Ge2VSbSe5 (P3m1)

This crystal was built from Ge2VSbTe5 (P3m1; itself made from Ge2Sb2Te5 by substitution) by replacing Te by Se.

Method
The geometry is from rVV10 (420 eV cutoff) under symmetry constraints.

Computing times, on virtual CPUs of a shared Intel Xeon (Granite Rapids) server
Method | k-points | One run
rVV10 | 10×10×2 | 95 s on 4 CPUs
HSEsol | 6×6×1 | 6.3 min on 2 CPUs
One run is the wall time to compute the 9-atom cell from scratch, at fixed geometry with those k-points, plus any analysis of its bands, orbitals and charges, which differs between methods.

A machine-learned potential finds that this structure, once disturbed, distorts and gains at least 7 meV per atom. The density of states is a broadened average over interpolated bands, and can be 20% or more from the value at the Fermi level itself. Bulk Ge2VSbSe5 was computed with parallel spins. At its relaxed geometry under rVV10, one antiparallel start ends about 90 meV per magnetic atom higher, and no other order was tried. The geometry comes from the rVV10 functional, which tends to make lattice constants too large, by up to about 3%.

Structure
data_Ge2VSbSe5
_symmetry_space_group_name_H-M 'P3m1'
_symmetry_Int_Tables_number 156
_cell_length_a 3.973
_cell_length_b 3.973
_cell_length_c 15.863
_cell_angle_alpha 90
_cell_angle_beta 90
_cell_angle_gamma 120
loop_
_atom_site_label
_atom_site_fract_x
_atom_site_fract_y
_atom_site_fract_z
V1 0 0 0.6768
Ge1 0.3333 0.6667 0.8887
Ge2 0.6667 0.3333 0.1026
Sb1 0 0 0.3336
Se1 0 0 0.9873
Se2 0.6667 0.3333 0.7731
Se3 0.3333 0.6667 0.2004
Se4 0.3333 0.6667 0.6037
Se5 0.6667 0.3333 0.4338

Properties
Method | Formation energy (eV/atom) | Spin moment per atom (μB) | Volume per atom (Å³) | Density of states at E_F (states/eV per atom)
rVV10 | −0.309 | 0.22 | 24.10 | 0.34

It has no band gap in rVV10, and the states at the Fermi level are mainly V d. r2SCAN in a DFT program has no result, as it didn't converge within the allowed steps.